Relaxed structures: Al4Zr2C5

The amount of P in Al4Zr2C5 was varied, by putting it in place of one C atom (next to 5 Al) in cells of 44 and 11 atoms. In each cell the atoms and the lattice relaxed.

P substituting for C (next to 5 Al) in Al4Zr2C5 (R-3m), 5% P, relaxed in r2SCAN:
{"group": "R3m", "cell": {"a": 6.732, "c": 41.527}, "sites": [["Al", "3a", 0, 0, 0.0527], ["Al", "3a", 0, 0, 0.2219], ["Al", "3a", 0, 0, 0.3219], ["Al", "3a", 0, 0, 0.9396], ["Al", "9b", 0.0013, 0.5006, 0.0453], ["Al", "9b", 0.0031, 0.5015, 0.2219], ["Al", "9b", 0.005, 0.5025, 0.9416], ["Al", "9b", 0.0339, 0.517, 0.3198], ["C", "3a", 0, 0, 0.1347], ["C", "3a", 0, 0, 0.2689], ["C", "3a", 0, 0, 0.4004], ["C", "3a", 0, 0, 0.8686], ["C", "9b", 0.0002, 0.5001, 0.868], ["C", "9b", 0.001, 0.5005, 0.1348], ["C", "9b", 0.0027, 0.5014, 0.2691], ["C", "9b", 0.0029, 0.5014, 0.9976], ["C", "9b", 0.0036, 0.5018, 0.402], ["P", "3a", 0, 0, 0.9999], ["Zr", "3a", 0, 0, 0.5003], ["Zr", "3a", 0, 0, 0.7681], ["Zr", "9b", 0.0001, 0.5, 0.5004], ["Zr", "9b", 0.1684, 0.3368, 0.1023]]}

P substituting for C (next to 5 Al) in Al4Zr2C5 (R-3m), 5% P, relaxed in PBEsol:
{"group": "R3m", "cell": {"a": 6.709, "c": 41.33}, "sites": [["Al", "3a", 0, 0, 0.4393], ["Al", "3a", 0, 0, 0.5533], ["Al", "3a", 0, 0, 0.7212], ["Al", "3a", 0, 0, 0.8221], ["Al", "9b", 0.0009, 0.5005, 0.5459], ["Al", "9b", 0.0029, 0.5014, 0.7213], ["Al", "9b", 0.0049, 0.5025, 0.441], ["Al", "9b", 0.035, 0.5175, 0.8199], ["C", "3a", 0, 0, 0.3682], ["C", "3a", 0, 0, 0.6347], ["C", "3a", 0, 0, 0.7687], ["C", "3a", 0, 0, 0.9011], ["C", "9b", 0.0002, 0.5001, 0.3676], ["C", "9b", 0.0008, 0.5004, 0.6349], ["C", "9b", 0.0027, 0.5014, 0.7689], ["C", "9b", 0.0037, 0.5018, 0.4979], ["C", "9b", 0.004, 0.502, 0.9025], ["P", "3a", 0, 0, 0.5002], ["Zr", "3a", 0, 0, 0], ["Zr", "3a", 0, 0, 0.2686], ["Zr", "9b", 0, 0.5, 0.0001], ["Zr", "9b", 0.1685, 0.3369, 0.6026]]}

P substituting for C (next to 5 Al) in Al4Zr2C5 (R-3m), 5% P, relaxed in HSE06:
{"group": "R3m", "cell": {"a": 6.711, "c": 41.435}, "sites": [["Al", "3a", 0, 0, 0.178], ["Al", "3a", 0, 0, 0.2783], ["Al", "3a", 0, 0, 0.4472], ["Al", "3a", 0, 0, 0.5605], ["Al", "9b", 0.1672, 0.3344, 0.7879], ["Al", "9b", 0.1683, 0.3365, 0.6116], ["Al", "9b", 0.1692, 0.3383, 0.8918], ["Al", "9b", 0.1838, 0.3676, 0.5135], ["C", "3a", 0, 0, 0.0991], ["C", "3a", 0, 0, 0.2312], ["C", "3a", 0, 0, 0.3653], ["C", "3a", 0, 0, 0.6318], ["C", "9b", 0.1667, 0.3335, 0.9658], ["C", "9b", 0.1672, 0.3343, 0.6985], ["C", "9b", 0.168, 0.3361, 0.5644], ["C", "9b", 0.1682, 0.3363, 0.8356], ["C", "9b", 0.1683, 0.3367, 0.431], ["P", "3a", 0, 0, 0.5], ["Zr", "3a", 0, 0, 0.7317], ["Zr", "3a", 0, 0, 0.9998], ["Zr", "9b", 0.0036, 0.5018, 0.731], ["Zr", "9b", 0.1667, 0.3333, 0.333]]}

P substituting for C (next to 5 Al) in Al4Zr2C5 (R-3m), 20% P, relaxed in r2SCAN:
11
Lattice="1.7062 2.9553 0 -1.7062 2.9553 0 0 -1.9702 14.478" pbc="T T T"
C 0 1.97 1.224
Zr 0 3.94 2.541
C 0 0 4.034
Al 0 1.97 4.78
P 0 1.97 7.153
Al 0 0 8.233
C 0 0 10.225
Al 0 1.97 10.433
Al 0 0 12.248
C 0 1.97 12.802
Zr 0 3.94 14.442

P substituting for C (next to 5 Al) in Al4Zr2C5 (R-3m), 20% P, relaxed in PBEsol:
11
Lattice="1.6969 2.9391 0 -1.6969 2.9391 0 0 -1.9594 14.4519" pbc="T T T"
C 0 1.959 1.22
Zr 0 3.919 2.517
C 0 0 3.996
Al 0 1.959 4.733
P 0 1.959 7.114
Al 0 0 8.234
C 0 0 10.223
Al 0 1.959 10.434
Al 0 0 12.256
C 0 1.959 12.809
Zr 0 3.919 14.42

P substituting for C (next to 5 Al) in Al4Zr2C5 (R-3m), 20% P, relaxed in HSE06:
11
Lattice="1.7012 2.9466 0 -1.7012 2.9466 0 0 -1.9644 14.4379" pbc="T T T"
C 0 1.964 1.221
Zr 0 3.929 2.533
C 0 0 4.008
Al 0 1.964 4.764
P 0 1.964 7.132
Al 0 0 8.204
C 0 0 10.201
Al 0 1.964 10.395
Al 0 0 12.219
C 0 1.964 12.79
Zr 0 3.929 14.403
